Computed properties of CaCd2ZnTe4 (I-4)

CaCd2ZnTe4 was derived from MgCd2ZnTe4 (I-4) by replacing Mg by Ca.

How was it computed?
r2SCAN: meta-GGA DFT (our DFT code), gave the structure
HSE06: hybrid DFT (VASP), at the r2SCAN geometry

Computing times, on virtual CPUs of a shared AMD EPYC server
Method | k-points | One run
r2SCAN (our DFT code) | 5×5×5 | 77 s on 1 CPU
r2SCAN+D3(BJ) (VASP) | 5×5×5 | not given
MS-B86bl (VASP) | 5×5×5 | not given
HSE06 (VASP) | 3×3×3 | not given
HISS+SOC (our DFT code) | 3×3×3 | 2.3 min on 6 CPUs
One run is the wall time to compute the 8-atom cell from scratch, at fixed geometry with those k-points, plus any analysis of its bands, orbitals and charges, which differs between methods.

Spin-orbit coupling is left out of the properties listed below, though the crystal holds Te. For the thermal conductivity, force constants were fitted to randomly displaced supercells, with k-meshes of their own, for the phonons' Boltzmann equation with three-phonon, four-phonon and isotope scattering. The crystal is perfect, ordered and at its 0 K volume, and conduction and scattering by electrons are left out. With r2SCAN or PBEsol, half of about 90 measured crystals came within a fifth and nine in ten within a factor of 2, not counting the softest and most anharmonic, for which no value is given. Heat that tunnels between modes is added, by Wigner's formula. A random alloy can conduct several times less than an ordered one, and tens of times less if its masses differ widely. A learned potential lacks long-range dipole forces, and is typically 10 to 25% from DFT.

Where are the atoms?
The crystal is tetragonal (I-4). Its primitive cell in JSON:
{"lattice_angstrom": [[-3.277, 3.277, 6.6282], [3.277, -3.277, 6.6282], [3.277, 3.277, -6.6282]], "species": ["Ca", "Zn", "Cd", "Cd", "Te", "Te", "Te", "Te"], "fractional": [[0.0, 0.0, 0.0], [0.75, 0.25, 0.5], [0.5, 0.5, 0.0], [0.25, 0.75, 0.5], [0.6137, 0.1395, 0.025], [0.8605, 0.8855, 0.4742], [0.1145, 0.5888, 0.975], [0.4112, 0.3863, 0.5258]]}

What is known of its stability?
At 0 K, r2SCAN finds no imaginary vibration at the zone centre.

What does the calculation predict?
Property | r2SCAN | HSE06
Band gap (eV) | 1.70 | 2.07
Formation energy (eV/atom) | −0.799 | n/a
Volume per atom (Å³) | 35.59 | n/a
Mean lattice thermal conductivity at 300 K (W/(m K)) | 1.86 | n/a

In r2SCAN the gap is direct; the valence edge is mainly Te p; the conduction edge is mainly Cd s and Te s. The machine-learned potential PET-MAD-S 1.6 disagrees on the mean lattice thermal conductivity at 300 K, giving 2.61 W/(m K). LDA in the program VASP disagrees on the formation energy, giving −0.580 eV/atom.